Relaxed structures: YInSe2

In YInSe2, every Y atom was replaced by Sc, La or Bi. Each began in the structure of YInSe2, and the atoms and the lattice relaxed within its symmetry.

LaInSe2 (R3m), relaxed in HSE06:
{"group": "R3m", "cell": {"a": 4.384, "c": 23.368}, "sites": [["In", "3a", 0, 0, 0.8273], ["La", "3a", 0, 0, 0.9993], ["Se", "3a", 0, 0, 0.4065], ["Se", "3a", 0, 0, 0.5987]]}

BiInSe2 (R3m), relaxed in HSE06:
{"group": "R3m", "cell": {"a": 4.186, "c": 23.889}, "sites": [["Bi", "3a", 0, 0, 0.0003], ["In", "3a", 0, 0, 0.1787], ["Se", "3a", 0, 0, 0.3994], ["Se", "3a", 0, 0, 0.5898]]}

BiInSe2 (R3m), relaxed in PBEsol:
{"group": "R3m", "cell": {"a": 4.142, "c": 22.814}, "sites": [["Bi", "3a", 0, 0, 0.0003], ["In", "3a", 0, 0, 0.1722], ["Se", "3a", 0, 0, 0.407], ["Se", "3a", 0, 0, 0.5886]]}

BiInSe2 (R3m), held on the lattice of YInSe2, relaxed in HSE06:
{"group": "R3m", "cell": {"a": 4.121, "c": 23.574}, "sites": [["Bi", "3a", 0, 0, 0.9995], ["In", "3a", 0, 0, 0.8242], ["Se", "3a", 0, 0, 0.4106], ["Se", "3a", 0, 0, 0.5975]]}

BiInSe2 (R3m), held on the lattice of YInSe2, relaxed in PBEsol:
{"group": "R3m", "cell": {"a": 4.044, "c": 23.169}, "sites": [["Bi", "3a", 0, 0, 0.9997], ["In", "3a", 0, 0, 0.8288], ["Se", "3a", 0, 0, 0.4118], ["Se", "3a", 0, 0, 0.5915]]}

BiInSe2 (R3m), held on the lattice of YInSe2, relaxed in r2SCAN:
{"group": "R3m", "cell": {"a": 4.121, "c": 23.525}, "sites": [["Bi", "3a", 0, 0, 0.0005], ["In", "3a", 0, 0, 0.1761], ["Se", "3a", 0, 0, 0.4033], ["Se", "3a", 0, 0, 0.5883]]}
